Relaxed structures: Sc3Ru2Ni

In Sc3Ru2Ni, one Ni atom in 4 was replaced by Mn, Fe or Zn. All runs used one cell of 24 atoms, in which the atoms and the lattice relaxed.

Sc3Ru2Ni (P4/mmm), relaxed in r2SCAN+rVV10:
{"group": "P4/mmm", "cell": {"a": 3.193, "c": 9.357}, "sites": [["Ni", "1d", 0.5, 0.5, 0.5], ["Ru", "2h", 0.5, 0.5, 0.1733], ["Sc", "1a", 0, 0, 0], ["Sc", "2g", 0, 0, 0.3326]]}

Mn substituting for Ni in Sc3Ru2Ni (P4/mmm), 1 in 4, spin-polarized, relaxed in r2SCAN:
{"group": "I4/mmm", "cell": {"a": 6.442, "c": 18.895}, "sites": [["Mn", "2b", 0, 0, 0.5], ["Ni", "2a", 0, 0, 0], ["Ni", "4c", 0, 0.5, 0], ["Ru", "4e", 0, 0, 0.1651], ["Ru", "4e", 0, 0, 0.3393], ["Ru", "8g", 0, 0.5, 0.1642], ["Sc", "8f", 0.25, 0.25, 0.25], ["Sc", "16m", 0.2452, 0.2452, 0.0857]]}

Mn substituting for Ni in Sc3Ru2Ni (P4/mmm), 1 in 4, spin-polarized, relaxed in PBEsol:
{"group": "I4/mmm", "cell": {"a": 6.38, "c": 18.68}, "sites": [["Mn", "2b", 0, 0, 0.5], ["Ni", "2a", 0, 0, 0], ["Ni", "4c", 0, 0.5, 0], ["Ru", "4e", 0, 0, 0.1648], ["Ru", "4e", 0, 0, 0.3398], ["Ru", "8g", 0, 0.5, 0.1642], ["Sc", "8f", 0.25, 0.25, 0.25], ["Sc", "16m", 0.2462, 0.2462, 0.0848]]}

Mn substituting for Ni in Sc3Ru2Ni (P4/mmm), 1 in 4, spin-polarized, relaxed in r2SCAN+rVV10:
{"group": "I4/mmm", "cell": {"a": 6.42, "c": 18.828}, "sites": [["Mn", "2b", 0, 0, 0.5], ["Ni", "2a", 0, 0, 0], ["Ni", "4c", 0, 0.5, 0], ["Ru", "4e", 0, 0, 0.1652], ["Ru", "4e", 0, 0, 0.3393], ["Ru", "8g", 0, 0.5, 0.1642], ["Sc", "8f", 0.25, 0.25, 0.25], ["Sc", "16m", 0.2453, 0.2453, 0.0855]]}

Fe substituting for Ni in Sc3Ru2Ni (P4/mmm), 1 in 4, spin-polarized, relaxed in r2SCAN:
{"group": "I4/mmm", "cell": {"a": 6.445, "c": 18.741}, "sites": [["Fe", "2b", 0, 0, 0.5], ["Ni", "2a", 0, 0, 0], ["Ni", "4c", 0, 0.5, 0], ["Ru", "4e", 0, 0, 0.1648], ["Ru", "4e", 0, 0, 0.3408], ["Ru", "8g", 0, 0.5, 0.1636], ["Sc", "8f", 0.25, 0.25, 0.25], ["Sc", "16m", 0.2459, 0.2459, 0.0845]]}

Fe substituting for Ni in Sc3Ru2Ni (P4/mmm), 1 in 4, spin-polarized, relaxed in PBEsol:
{"group": "I4/mmm", "cell": {"a": 6.361, "c": 18.604}, "sites": [["Fe", "2b", 0, 0, 0.5], ["Ni", "2a", 0, 0, 0], ["Ni", "4c", 0, 0.5, 0], ["Ru", "4e", 0, 0, 0.1639], ["Ru", "4e", 0, 0, 0.3382], ["Ru", "8g", 0, 0.5, 0.1639], ["Sc", "8f", 0.25, 0.25, 0.25], ["Sc", "16m", 0.2493, 0.2493, 0.0834]]}

Fe substituting for Ni in Sc3Ru2Ni (P4/mmm), 1 in 4, spin-polarized, relaxed in r2SCAN+rVV10:
{"group": "I4/mmm", "cell": {"a": 6.425, "c": 18.67}, "sites": [["Fe", "2b", 0, 0, 0.5], ["Ni", "2a", 0, 0, 0], ["Ni", "4c", 0, 0.5, 0], ["Ru", "4e", 0, 0, 0.1648], ["Ru", "4e", 0, 0, 0.3407], ["Ru", "8g", 0, 0.5, 0.1636], ["Sc", "8f", 0.25, 0.25, 0.25], ["Sc", "16m", 0.246, 0.246, 0.0843]]}

Zn substituting for Ni in Sc3Ru2Ni (P4/mmm), 1 in 4, relaxed in r2SCAN:
{"group": "I4/mmm", "cell": {"a": 6.443, "c": 18.847}, "sites": [["Ni", "2a", 0, 0, 0], ["Ni", "4c", 0, 0.5, 0], ["Ru", "4e", 0, 0, 0.1648], ["Ru", "4e", 0, 0, 0.3376], ["Ru", "8g", 0, 0.5, 0.1637], ["Sc", "8f", 0.25, 0.25, 0.25], ["Sc", "16m", 0.2459, 0.2459, 0.0854], ["Zn", "2b", 0, 0, 0.5]]}

Zn substituting for Ni in Sc3Ru2Ni (P4/mmm), 1 in 4, relaxed in PBEsol:
{"group": "I4/mmm", "cell": {"a": 6.388, "c": 18.683}, "sites": [["Ni", "2a", 0, 0, 0], ["Ni", "4c", 0, 0.5, 0], ["Ru", "4e", 0, 0, 0.1649], ["Ru", "4e", 0, 0, 0.3376], ["Ru", "8g", 0, 0.5, 0.1638], ["Sc", "8f", 0.25, 0.25, 0.25], ["Sc", "16m", 0.2459, 0.2459, 0.0852], ["Zn", "2b", 0, 0, 0.5]]}

Zn substituting for Ni in Sc3Ru2Ni (P4/mmm), 1 in 4, relaxed in r2SCAN+rVV10:
{"group": "I4/mmm", "cell": {"a": 6.422, "c": 18.774}, "sites": [["Ni", "2a", 0, 0, 0], ["Ni", "4c", 0, 0.5, 0], ["Ru", "4e", 0, 0, 0.1648], ["Ru", "4e", 0, 0, 0.3376], ["Ru", "8g", 0, 0.5, 0.1637], ["Sc", "8f", 0.25, 0.25, 0.25], ["Sc", "16m", 0.2459, 0.2459, 0.0852], ["Zn", "2b", 0, 0, 0.5]]}
